Relaxed structures: C38H22

Hydrostatic pressure was applied to C38H22. The atoms and the lattice relaxed at each pressure.

C38H22 (P21/c), relaxed in r2SCAN+D3(BJ) (our DFT code):
{"group": "P2_1/c", "cell": {"a": 11.619, "b": 5.857, "c": 18.145, "beta": 97.64}, "sites": [["C", "4e", 0.0289, 0.1904, 0.0474], ["C", "4e", 0.0575, 0.1138, 0.5919], ["C", "4e", 0.0658, 0.5476, 0.441], ["C", "4e", 0.0954, 0.142, 0.9883], ["C", "4e", 0.1306, 0.5983, 0.383], ["C", "4e", 0.1467, 0.5265, 0.0791], ["C", "4e", 0.1849, 0.6492, 0.3326], ["C", "4e", 0.1887, 0.211, 0.4776], ["C", "4e", 0.214, 0.0236, 0.5218], ["C", "4e", 0.2216, 0.5643, 0.7401], ["C", "4e", 0.2461, 0.7184, 0.2743], ["C", "4e", 0.281, 0.0086, 0.1844], ["C", "4e", 0.3301, 0.5799, 0.2497], ["C", "4e", 0.3677, 0.6293, 0.6589], ["C", "4e", 0.3916, 0.6513, 0.1919], ["C", "4e", 0.4308, 0.5573, 0.6019], ["C", "4e", 0.463, 0.0872, 0.39], ["C", "4e", 0.477, 0.5124, 0.1657], ["C", "4e", 0.4858, 0.1953, 0.9218], ["H", "4e", 0.0058, 0.0747, 0.6356], ["H", "4e", 0.1553, 0.0423, 0.2592], ["H", "4e", 0.1645, 0.6788, 0.1123], ["H", "4e", 0.2378, 0.2485, 0.4323], ["H", "4e", 0.2616, 0.1733, 0.1585], ["H", "4e", 0.2845, 0.5896, 0.0126], ["H", "4e", 0.3492, 0.0853, 0.7753], ["H", "4e", 0.3975, 0.5214, 0.9091], ["H", "4e", 0.4124, 0.1104, 0.078], ["H", "4e", 0.4364, 0.1363, 0.9646], ["H", "4e", 0.4947, 0.1539, 0.6905]]}

C38H22 (P21/c), relaxed in rVV10 (VASP):
{"group": "P2_1/c", "cell": {"a": 11.566, "b": 5.819, "c": 18.227, "beta": 97.87}, "sites": [["C", "4e", 0.0299, 0.1921, 0.0478], ["C", "4e", 0.059, 0.1093, 0.5922], ["C", "4e", 0.0654, 0.5472, 0.4404], ["C", "4e", 0.0961, 0.1441, 0.9881], ["C", "4e", 0.1299, 0.5972, 0.3821], ["C", "4e", 0.1485, 0.5339, 0.0789], ["C", "4e", 0.1841, 0.6486, 0.3313], ["C", "4e", 0.1903, 0.2069, 0.4773], ["C", "4e", 0.2162, 0.0169, 0.5215], ["C", "4e", 0.2204, 0.561, 0.7387], ["C", "4e", 0.2456, 0.7191, 0.2731], ["C", "4e", 0.2807, 0.0135, 0.1831], ["C", "4e", 0.3311, 0.5796, 0.2487], ["C", "4e", 0.3689, 0.6253, 0.658], ["C", "4e", 0.3933, 0.6524, 0.1911], ["C", "4e", 0.4327, 0.5521, 0.601], ["C", "4e", 0.4595, 0.0881, 0.3906], ["C", "4e", 0.4798, 0.5121, 0.165], ["C", "4e", 0.4827, 0.1916, 0.9226], ["H", "4e", 0.0072, 0.0696, 0.6361], ["H", "4e", 0.153, 0.0463, 0.2574], ["H", "4e", 0.166, 0.6888, 0.1119], ["H", "4e", 0.2395, 0.2447, 0.4318], ["H", "4e", 0.2607, 0.1801, 0.1572], ["H", "4e", 0.2873, 0.5981, 0.0122], ["H", "4e", 0.3504, 0.0876, 0.7744], ["H", "4e", 0.3931, 0.5218, 0.9096], ["H", "4e", 0.414, 0.1175, 0.0769], ["H", "4e", 0.4327, 0.1317, 0.9652], ["H", "4e", 0.4978, 0.1564, 0.6897]]}

C38H22 (P21/c), at 0.5 GPa, relaxed in r2SCAN+D3(BJ) (our DFT code) (doubtful: two programs disagree under rVV10):
{"group": "P2_1/c", "cell": {"a": 11.428, "b": 5.794, "c": 17.941, "beta": 98.66}, "sites": [["C", "4e", 0.0311, 0.1926, 0.0479], ["C", "4e", 0.0608, 0.1077, 0.592], ["C", "4e", 0.0637, 0.5471, 0.4395], ["C", "4e", 0.0955, 0.1447, 0.9872], ["C", "4e", 0.1272, 0.5983, 0.3804], ["C", "4e", 0.1492, 0.5361, 0.0776], ["C", "4e", 0.1811, 0.6519, 0.3296], ["C", "4e", 0.1888, 0.2054, 0.4752], ["C", "4e", 0.2154, 0.0144, 0.5193], ["C", "4e", 0.2192, 0.5558, 0.7375], ["C", "4e", 0.2434, 0.7235, 0.2717], ["C", "4e", 0.2811, 0.0191, 0.1826], ["C", "4e", 0.3292, 0.5839, 0.2479], ["C", "4e", 0.3694, 0.62, 0.658], ["C", "4e", 0.3928, 0.6573, 0.1909], ["C", "4e", 0.4345, 0.5461, 0.6017], ["C", "4e", 0.4585, 0.0933, 0.3898], ["C", "4e", 0.4794, 0.5167, 0.1651], ["C", "4e", 0.4805, 0.1856, 0.9214], ["H", "4e", 0.0101, 0.0681, 0.6367], ["H", "4e", 0.1514, 0.0515, 0.2559], ["H", "4e", 0.167, 0.6923, 0.1102], ["H", "4e", 0.2362, 0.2428, 0.4287], ["H", "4e", 0.2621, 0.1863, 0.1567], ["H", "4e", 0.2855, 0.6018, 0.0091], ["H", "4e", 0.348, 0.0837, 0.7736], ["H", "4e", 0.392, 0.5168, 0.9085], ["H", "4e", 0.4168, 0.1243, 0.0779], ["H", "4e", 0.4292, 0.1245, 0.9634], ["H", "4e", 0.4965, 0.1523, 0.6898]]}

C38H22 (P21/c), at 0.5 GPa, relaxed in rVV10 (our DFT code) (doubtful: two programs disagree under rVV10):
{"group": "P2_1/c", "cell": {"a": 11.456, "b": 5.791, "c": 18.092, "beta": 98.49}, "sites": [["C", "4e", 0.0312, 0.1932, 0.048], ["C", "4e", 0.0611, 0.1064, 0.5923], ["C", "4e", 0.064, 0.5466, 0.4394], ["C", "4e", 0.096, 0.1457, 0.9873], ["C", "4e", 0.1274, 0.5973, 0.3803], ["C", "4e", 0.1499, 0.5389, 0.078], ["C", "4e", 0.1813, 0.6511, 0.3294], ["C", "4e", 0.1899, 0.2035, 0.4756], ["C", "4e", 0.2165, 0.0116, 0.5197], ["C", "4e", 0.2191, 0.5548, 0.7373], ["C", "4e", 0.2437, 0.7235, 0.2715], ["C", "4e", 0.281, 0.0209, 0.1823], ["C", "4e", 0.3301, 0.5835, 0.2477], ["C", "4e", 0.37, 0.6185, 0.6576], ["C", "4e", 0.3939, 0.6575, 0.1906], ["C", "4e", 0.4353, 0.5442, 0.6012], ["C", "4e", 0.4567, 0.0936, 0.3902], ["C", "4e", 0.4792, 0.1842, 0.9219], ["C", "4e", 0.4811, 0.5165, 0.1648], ["H", "4e", 0.0102, 0.0668, 0.637], ["H", "4e", 0.151, 0.0532, 0.2558], ["H", "4e", 0.1675, 0.6959, 0.1105], ["H", "4e", 0.2378, 0.2411, 0.4292], ["H", "4e", 0.2615, 0.1891, 0.1564], ["H", "4e", 0.2872, 0.6051, 0.0095], ["H", "4e", 0.3491, 0.0852, 0.7733], ["H", "4e", 0.3898, 0.517, 0.9089], ["H", "4e", 0.4171, 0.127, 0.0772], ["H", "4e", 0.4278, 0.1228, 0.9639], ["H", "4e", 0.4986, 0.1536, 0.6894]]}

C38H22 (P21/c), at 0.5 GPa, relaxed in HSE06+D3(BJ) (our DFT code):
{"group": "P2_1/c", "cell": {"a": 11.458, "b": 5.806, "c": 17.963, "beta": 98.36}, "sites": [["C", "4e", 0.0304, 0.191, 0.0477], ["C", "4e", 0.0598, 0.1107, 0.5922], ["C", "4e", 0.0639, 0.5462, 0.4399], ["C", "4e", 0.0952, 0.1439, 0.9874], ["C", "4e", 0.1276, 0.5969, 0.3807], ["C", "4e", 0.148, 0.5323, 0.0783], ["C", "4e", 0.1813, 0.6492, 0.3299], ["C", "4e", 0.1885, 0.2067, 0.4758], ["C", "4e", 0.2145, 0.0176, 0.52], ["C", "4e", 0.2187, 0.56, 0.7376], ["C", "4e", 0.2436, 0.721, 0.2718], ["C", "4e", 0.2798, 0.0152, 0.1827], ["C", "4e", 0.3291, 0.583, 0.248], ["C", "4e", 0.3683, 0.6224, 0.658], ["C", "4e", 0.3922, 0.6568, 0.1909], ["C", "4e", 0.4332, 0.548, 0.6017], ["C", "4e", 0.4594, 0.0942, 0.3897], ["C", "4e", 0.479, 0.5176, 0.1652], ["C", "4e", 0.4819, 0.1858, 0.9213], ["H", "4e", 0.0088, 0.0716, 0.6367], ["H", "4e", 0.1507, 0.0464, 0.2561], ["H", "4e", 0.166, 0.6873, 0.1111], ["H", "4e", 0.2364, 0.2442, 0.4296], ["H", "4e", 0.2601, 0.1815, 0.1567], ["H", "4e", 0.2848, 0.5979, 0.01], ["H", "4e", 0.3483, 0.0839, 0.7737], ["H", "4e", 0.3927, 0.5147, 0.9084], ["H", "4e", 0.4151, 0.1218, 0.078], ["H", "4e", 0.4308, 0.1245, 0.9633], ["H", "4e", 0.4968, 0.1506, 0.69]]}

C38H22 (P21/c), at 1 GPa, relaxed in r2SCAN+D3(BJ) (our DFT code):
{"group": "P2_1/c", "cell": {"a": 11.291, "b": 5.747, "c": 17.79, "beta": 99.43}, "sites": [["C", "4e", 0.0324, 0.1946, 0.0481], ["C", "4e", 0.0624, 0.5467, 0.4385], ["C", "4e", 0.0626, 0.1029, 0.5923], ["C", "4e", 0.0958, 0.1468, 0.9866], ["C", "4e", 0.125, 0.5986, 0.3787], ["C", "4e", 0.1505, 0.5437, 0.0768], ["C", "4e", 0.1787, 0.654, 0.3277], ["C", "4e", 0.1892, 0.2011, 0.4739], ["C", "4e", 0.2164, 0.0074, 0.518], ["C", "4e", 0.218, 0.5497, 0.7357], ["C", "4e", 0.242, 0.7273, 0.27], ["C", "4e", 0.2815, 0.0262, 0.1813], ["C", "4e", 0.3288, 0.5861, 0.2468], ["C", "4e", 0.3709, 0.6144, 0.6572], ["C", "4e", 0.3938, 0.6604, 0.1901], ["C", "4e", 0.4373, 0.5399, 0.6013], ["C", "4e", 0.4555, 0.0954, 0.3899], ["C", "4e", 0.4768, 0.1809, 0.9215], ["C", "4e", 0.4812, 0.5182, 0.1647], ["H", "4e", 0.0124, 0.0628, 0.6375], ["H", "4e", 0.1493, 0.0587, 0.2537], ["H", "4e", 0.1679, 0.7028, 0.1089], ["H", "4e", 0.2353, 0.2386, 0.4266], ["H", "4e", 0.2629, 0.1952, 0.1552], ["H", "4e", 0.2863, 0.611, 0.0071], ["H", "4e", 0.3474, 0.0832, 0.7727], ["H", "4e", 0.3884, 0.5162, 0.9083], ["H", "4e", 0.4199, 0.1324, 0.0775], ["H", "4e", 0.4243, 0.1188, 0.9629], ["H", "4e", 0.4979, 0.1526, 0.6894]]}

C38H22 (P21/c), at 1 GPa, relaxed in rVV10 (our DFT code):
{"group": "P2_1/c", "cell": {"a": 11.321, "b": 5.756, "c": 17.926, "beta": 99.33}, "sites": [["C", "4e", 0.033, 0.1947, 0.0483], ["C", "4e", 0.062, 0.5462, 0.4382], ["C", "4e", 0.0635, 0.1021, 0.5923], ["C", "4e", 0.096, 0.1474, 0.9864], ["C", "4e", 0.1241, 0.5974, 0.3782], ["C", "4e", 0.1515, 0.5457, 0.0766], ["C", "4e", 0.1778, 0.6531, 0.327], ["C", "4e", 0.1897, 0.1998, 0.4735], ["C", "4e", 0.2172, 0.5488, 0.7353], ["C", "4e", 0.2173, 0.0054, 0.5176], ["C", "4e", 0.2414, 0.7272, 0.2695], ["C", "4e", 0.2811, 0.0279, 0.1811], ["C", "4e", 0.329, 0.5862, 0.2464], ["C", "4e", 0.3711, 0.6126, 0.657], ["C", "4e", 0.3945, 0.6612, 0.1899], ["C", "4e", 0.4378, 0.5377, 0.601], ["C", "4e", 0.4542, 0.0964, 0.3901], ["C", "4e", 0.4758, 0.179, 0.9216], ["C", "4e", 0.4822, 0.5187, 0.1645], ["H", "4e", 0.0136, 0.0618, 0.6377], ["H", "4e", 0.148, 0.0598, 0.2532], ["H", "4e", 0.1688, 0.7057, 0.1085], ["H", "4e", 0.236, 0.2374, 0.4262], ["H", "4e", 0.2622, 0.1978, 0.1552], ["H", "4e", 0.2875, 0.6134, 0.0066], ["H", "4e", 0.3475, 0.084, 0.7722], ["H", "4e", 0.3868, 0.5158, 0.9086], ["H", "4e", 0.4201, 0.1351, 0.077], ["H", "4e", 0.4231, 0.1167, 0.9631], ["H", "4e", 0.499, 0.1532, 0.689]]}

C38H22 (P21/c), at 1 GPa, relaxed in HSE06+D3(BJ) (our DFT code):
{"group": "P2_1/c", "cell": {"a": 11.316, "b": 5.751, "c": 17.806, "beta": 99.14}, "sites": [["C", "4e", 0.0317, 0.1932, 0.0481], ["C", "4e", 0.0616, 0.1054, 0.5925], ["C", "4e", 0.0627, 0.546, 0.439], ["C", "4e", 0.0954, 0.1461, 0.9869], ["C", "4e", 0.1256, 0.5972, 0.3791], ["C", "4e", 0.1496, 0.5403, 0.0776], ["C", "4e", 0.1791, 0.6513, 0.3281], ["C", "4e", 0.189, 0.2023, 0.4746], ["C", "4e", 0.2157, 0.0103, 0.5188], ["C", "4e", 0.2177, 0.5534, 0.736], ["C", "4e", 0.2423, 0.7248, 0.2702], ["C", "4e", 0.2803, 0.0229, 0.1815], ["C", "4e", 0.3289, 0.5851, 0.2469], ["C", "4e", 0.3698, 0.6165, 0.6572], ["C", "4e", 0.3933, 0.6598, 0.1901], ["C", "4e", 0.4359, 0.5413, 0.6012], ["C", "4e", 0.4563, 0.0964, 0.3898], ["C", "4e", 0.4783, 0.1808, 0.9214], ["C", "4e", 0.481, 0.519, 0.1648], ["H", "4e", 0.011, 0.0659, 0.6376], ["H", "4e", 0.1489, 0.0543, 0.254], ["H", "4e", 0.1672, 0.6983, 0.11], ["H", "4e", 0.2359, 0.2397, 0.4276], ["H", "4e", 0.2611, 0.1913, 0.1554], ["H", "4e", 0.2859, 0.6076, 0.0083], ["H", "4e", 0.3478, 0.0838, 0.7727], ["H", "4e", 0.3891, 0.5142, 0.9083], ["H", "4e", 0.4182, 0.1306, 0.0774], ["H", "4e", 0.426, 0.1183, 0.963], ["H", "4e", 0.4983, 0.1513, 0.6896]]}

C38H22 (P21/c), at 2 GPa, relaxed in r2SCAN+D3(BJ) (our DFT code):
{"group": "P2_1/c", "cell": {"a": 11.085, "b": 5.681, "c": 17.545, "beta": 100.62}, "sites": [["C", "4e", 0.035, 0.197, 0.0487], ["C", "4e", 0.0598, 0.5462, 0.4368], ["C", "4e", 0.0659, 0.0962, 0.5926], ["C", "4e", 0.096, 0.1496, 0.9855], ["C", "4e", 0.1206, 0.5989, 0.3757], ["C", "4e", 0.1527, 0.5545, 0.0752], ["C", "4e", 0.1741, 0.6577, 0.3243], ["C", "4e", 0.1891, 0.1952, 0.4713], ["C", "4e", 0.2163, 0.5399, 0.733], ["C", "4e", 0.2176, 0.5023, 0.0153], ["C", "4e", 0.2392, 0.7333, 0.2673], ["C", "4e", 0.2825, 0.037, 0.1795], ["C", "4e", 0.3279, 0.5898, 0.2451], ["C", "4e", 0.3732, 0.6064, 0.6561], ["C", "4e", 0.3951, 0.665, 0.1891], ["C", "4e", 0.4416, 0.5314, 0.6006], ["C", "4e", 0.4515, 0.0973, 0.3902], ["C", "4e", 0.4715, 0.1753, 0.9216], ["C", "4e", 0.4833, 0.5198, 0.1641], ["H", "4e", 0.0169, 0.0552, 0.6388], ["H", "4e", 0.1461, 0.0703, 0.2501], ["H", "4e", 0.1694, 0.7182, 0.1064], ["H", "4e", 0.233, 0.2326, 0.4225], ["H", "4e", 0.265, 0.2087, 0.1533], ["H", "4e", 0.2868, 0.6243, 0.0034], ["H", "4e", 0.3456, 0.0821, 0.7712], ["H", "4e", 0.3839, 0.5173, 0.9082], ["H", "4e", 0.4171, 0.1122, 0.9624], ["H", "4e", 0.425, 0.1436, 0.0768], ["H", "4e", 0.499, 0.1537, 0.6888]]}

C38H22 (P21/c), at 2 GPa, relaxed in rVV10 (our DFT code):
{"group": "P2_1/c", "cell": {"a": 11.117, "b": 5.701, "c": 17.672, "beta": 100.57}, "sites": [["C", "4e", 0.0357, 0.1968, 0.0488], ["C", "4e", 0.059, 0.5454, 0.4363], ["C", "4e", 0.067, 0.0958, 0.5925], ["C", "4e", 0.096, 0.15, 0.9851], ["C", "4e", 0.1192, 0.5972, 0.3749], ["C", "4e", 0.1536, 0.5556, 0.0748], ["C", "4e", 0.1725, 0.6564, 0.3234], ["C", "4e", 0.1892, 0.1943, 0.4706], ["C", "4e", 0.2154, 0.5398, 0.7326], ["C", "4e", 0.2182, 0.5036, 0.0146], ["C", "4e", 0.2383, 0.7328, 0.2667], ["C", "4e", 0.2823, 0.0376, 0.1793], ["C", "4e", 0.3276, 0.5895, 0.2448], ["C", "4e", 0.3735, 0.6057, 0.656], ["C", "4e", 0.3955, 0.665, 0.189], ["C", "4e", 0.4421, 0.5308, 0.6004], ["C", "4e", 0.4507, 0.0969, 0.3903], ["C", "4e", 0.4707, 0.1752, 0.9217], ["C", "4e", 0.4839, 0.5194, 0.164], ["H", "4e", 0.0183, 0.0548, 0.639], ["H", "4e", 0.1447, 0.0706, 0.2496], ["H", "4e", 0.17, 0.7201, 0.1057], ["H", "4e", 0.233, 0.2314, 0.4216], ["H", "4e", 0.2648, 0.21, 0.1534], ["H", "4e", 0.2877, 0.6257, 0.0024], ["H", "4e", 0.3451, 0.083, 0.7708], ["H", "4e", 0.383, 0.5183, 0.9085], ["H", "4e", 0.4161, 0.1123, 0.9625], ["H", "4e", 0.4255, 0.1444, 0.0764], ["H", "4e", 0.4995, 0.1549, 0.6885]]}
